Relaxed structures: SnWMoS6

In SnWMoS6, a fraction x of the S atoms was replaced by Se. Every composition used one cell of 9 atoms with 6 of these sites, and the atoms and the lattice relaxed.

SnWMoS6 (Cm), relaxed in rev-vdW-DF2 (VASP):
{"group": "Cm", "cell": {"a": 15.821, "b": 3.297, "c": 7.134, "beta": 108.11}, "sites": [["Mo", "2a", 0.1768, 0.5, 0.3507], ["S", "2a", 0.0139, 0.5, 0.2795], ["S", "2a", 0.1289, 0.5, 0.9869], ["S", "2a", 0.1628, 0, 0.5902], ["S", "2a", 0.279, 0, 0.2946], ["S", "2a", 0.3231, 0.5, 0.9015], ["S", "2a", 0.4289, 0.5, 0.61], ["Sn", "2a", 0.0056, 0, 0.9982], ["W", "2a", 0.3184, 0, 0.6449]]}

SnWMoSeS5 (Cm), relaxed in rev-vdW-DF2 (VASP):
{"group": "Cm", "cell": {"a": 16.022, "b": 3.285, "c": 7.274, "beta": 107.53}, "sites": [["Mo", "2a", 0.3227, 0, 0.6493], ["S", "2a", 0.0721, 0, 0.3895], ["S", "2a", 0.179, 0, 0.1045], ["S", "2a", 0.2203, 0.5, 0.6998], ["S", "2a", 0.3342, 0.5, 0.4125], ["S", "2a", 0.4815, 0, 0.7119], ["Se", "2a", 0.369, 0, 0.0211], ["Sn", "2a", 0.0041, 0, 0.9984], ["W", "2a", 0.1798, 0.5, 0.3564]]}

SnWMoSe3S3 (Cm), relaxed in rev-vdW-DF2 (VASP):
{"group": "Cm", "cell": {"a": 16.192, "b": 3.333, "c": 7.496, "beta": 108.08}, "sites": [["Mo", "2a", 0.1772, 0.5, 0.347], ["S", "2a", 0.1261, 0.5, 0.0033], ["S", "2a", 0.1679, 0, 0.5756], ["S", "2a", 0.4294, 0.5, 0.6196], ["Se", "2a", 0.0121, 0.5, 0.2954], ["Se", "2a", 0.2853, 0, 0.286], ["Se", "2a", 0.3172, 0.5, 0.8967], ["Sn", "2a", 0.0015, 0, 0.9944], ["W", "2a", 0.3208, 0, 0.6384]]}

SnWMoSe5S (Cm), relaxed in rev-vdW-DF2 (VASP):
{"group": "Cm", "cell": {"a": 16.611, "b": 3.388, "c": 7.463, "beta": 107.64}, "sites": [["Mo", "2a", 0.3221, 0, 0.6473], ["S", "2a", 0.2249, 0.5, 0.6932], ["Se", "2a", 0.0727, 0, 0.4039], ["Se", "2a", 0.1769, 0, 0.0955], ["Se", "2a", 0.3391, 0.5, 0.403], ["Se", "2a", 0.3637, 0, 0.0093], ["Se", "2a", 0.4836, 0, 0.7174], ["Sn", "2a", 0.4962, 0.5, 0.0151], ["W", "2a", 0.1834, 0.5, 0.3588]]}

SnWMoSe6 (Cm), relaxed in rev-vdW-DF2 (VASP):
{"group": "Cm", "cell": {"a": 16.566, "b": 3.411, "c": 7.54, "beta": 107.38}, "sites": [["Mo", "2a", 0.323, 0, 0.6487], ["Se", "2a", 0.0705, 0, 0.3946], ["Se", "2a", 0.1793, 0, 0.0999], ["Se", "2a", 0.2184, 0.5, 0.706], ["Se", "2a", 0.3388, 0.5, 0.4072], ["Se", "2a", 0.367, 0, 0.0079], ["Se", "2a", 0.485, 0, 0.7137], ["Sn", "2a", 0.4982, 0.5, 0.008], ["W", "2a", 0.1824, 0.5, 0.3575]]}
